Relaxed structures: PbCd3S2Se2

Biaxial strain was applied to PbCd3S2Se2 in the (100) plane. Positive strain is tensile. Indices refer to the conventional cell of the ordered crystal (Cm). The atoms and the rest of the lattice relaxed, so that the only stress is the imposed one.

PbCd3S2Se2 (Cm), -2% biaxial strain in the (100) plane, relaxed in PBEsol (VASP):
{"group": "Cm", "cell": {"a": 15.414, "b": 4.167, "c": 7.311, "beta": 109.44}, "sites": [["Cd", "2a", 0.0086, 0.5, 0.1461], ["Cd", "2a", 0.2382, 0, 0.5926], ["Cd", "2a", 0.2639, 0.5, 0.125], ["Pb", "2a", 0.0104, 0, 0.6246], ["S", "2a", 0.1803, 0.5, 0.3776], ["S", "2a", 0.4349, 0.5, 0.2186], ["Se", "2a", 0.1954, 0, 0.9144], ["Se", "2a", 0.4222, 0, 0.755]]}

PbCd3S2Se2 (Cm), -1% biaxial strain in the (100) plane, relaxed in PBEsol (VASP):
{"group": "Cm", "cell": {"a": 15.793, "b": 4.21, "c": 7.38, "beta": 112.95}, "sites": [["Cd", "2a", 0.0056, 0.5, 0.1559], ["Cd", "2a", 0.2359, 0, 0.5777], ["Cd", "2a", 0.2656, 0.5, 0.1187], ["Pb", "2a", 0.0059, 0, 0.6451], ["S", "2a", 0.1823, 0.5, 0.3603], ["S", "2a", 0.4379, 0.5, 0.233], ["Se", "2a", 0.2016, 0, 0.9005], ["Se", "2a", 0.4192, 0, 0.7629]]}

PbCd3S2Se2 (Cm), +1% biaxial strain in the (100) plane, relaxed in PBEsol (VASP):
{"group": "Cm", "cell": {"a": 15.703, "b": 4.295, "c": 7.529, "beta": 115.09}, "sites": [["Cd", "2a", 0.238, 0, 0.8884], ["Cd", "2a", 0.2634, 0.5, 0.4268], ["Cd", "2a", 0.4961, 0, 0.8375], ["Pb", "2a", 0.4982, 0.5, 0.352], ["S", "2a", 0.061, 0, 0.7649], ["S", "2a", 0.3145, 0, 0.6411], ["Se", "2a", 0.0775, 0.5, 0.2273], ["Se", "2a", 0.2973, 0.5, 0.108]]}

PbCd3S2Se2 (Cm), +2% biaxial strain in the (100) plane, relaxed in PBEsol (VASP):
{"group": "Cm", "cell": {"a": 15.602, "b": 4.337, "c": 7.604, "beta": 116.02}, "sites": [["Cd", "2a", 0.0041, 0.5, 0.1667], ["Cd", "2a", 0.2374, 0, 0.5724], ["Cd", "2a", 0.2599, 0.5, 0.107], ["Pb", "2a", 0.4983, 0.5, 0.6467], ["S", "2a", 0.1881, 0.5, 0.36], ["S", "2a", 0.4397, 0.5, 0.2345], ["Se", "2a", 0.2016, 0, 0.8874], ["Se", "2a", 0.425, 0, 0.7794]]}

PbCd3S2Se2 (Cm), +2% biaxial strain in the (100) plane, other dimensions held, relaxed in PBEsol (VASP):
{"group": "Cm", "cell": {"a": 15.822, "b": 4.337, "c": 7.603, "beta": 114.53}, "sites": [["Cd", "2a", 0.0033, 0.5, 0.1646], ["Cd", "2a", 0.2379, 0, 0.5716], ["Cd", "2a", 0.2616, 0.5, 0.107], ["Pb", "2a", 0.0018, 0, 0.6504], ["S", "2a", 0.1854, 0.5, 0.3574], ["S", "2a", 0.4386, 0.5, 0.2382], ["Se", "2a", 0.2024, 0, 0.8892], ["Se", "2a", 0.4231, 0, 0.7756]]}
